Relaxed structures: Ta2Mo2S5Se3

Shear strain was applied to Ta2Mo2S5Se3 between [100] and [010]. The strain is the decrease of the right angle between them, in hundredths of a radian. Indices refer to the conventional cell of the ordered crystal (Pm). Only the atoms relaxed in the strained cells.

Ta2Mo2S5Se3 (Pm), +1.5% shear strain between [100] and [010], relaxed in PBE+D3(BJ) (GPAW):
12
Lattice="5.6844 0.0426 -0.0012 0.0246 3.2808 0 -0.0636 -0.0005 12.2003" pbc="T T T"
S 3.736 0.035 1.436
S 0.972 1.658 1.417
Ta 4.734 1.677 2.946
Mo 1.855 0.017 2.963
S 0.954 1.657 4.495
Se 3.741 0.035 4.675
Se 4.731 1.67 7.548
Se 1.859 3.284 7.566
Ta 3.762 0.029 9.292
Mo 0.919 1.643 9.266
S 4.737 1.669 10.805
S 1.847 3.283 10.785

Ta2Mo2S5Se3 (Pm), +3% shear strain between [100] and [010], relaxed in PBE+D3(BJ) (GPAW):
12
Lattice="5.6844 0.0853 -0.0012 0.0492 3.2808 0 -0.0636 -0.0009 12.2003" pbc="T T T"
S 3.735 0.075 1.434
S 0.984 1.678 1.416
Ta 4.746 1.717 2.945
Mo 1.855 0.038 2.962
S 0.966 1.677 4.494
Se 3.74 0.073 4.674
Se 4.744 1.697 7.549
Se 1.885 3.283 7.567
Mo 0.931 1.642 9.267
Ta 3.811 3.335 9.294
S 4.75 1.694 10.806
S 1.872 3.283 10.785

Ta2Mo2S5Se3 (Pm), +4.5% shear strain between [100] and [010], relaxed in PBE+D3(BJ) (GPAW):
12
Lattice="5.6844 0.1279 -0.0012 0.0738 3.2808 0 -0.0636 -0.0014 12.2003" pbc="T T T"
S 3.735 0.112 1.434
S 0.996 1.698 1.416
Ta 4.758 1.755 2.945
Mo 1.856 0.058 2.962
S 0.978 1.695 4.494
Se 3.74 0.11 4.674
Se 4.757 1.724 7.549
Se 1.909 3.284 7.567
Mo 0.943 1.642 9.267
Ta 3.836 3.362 9.294
S 4.763 1.721 10.807
S 1.897 3.283 10.785
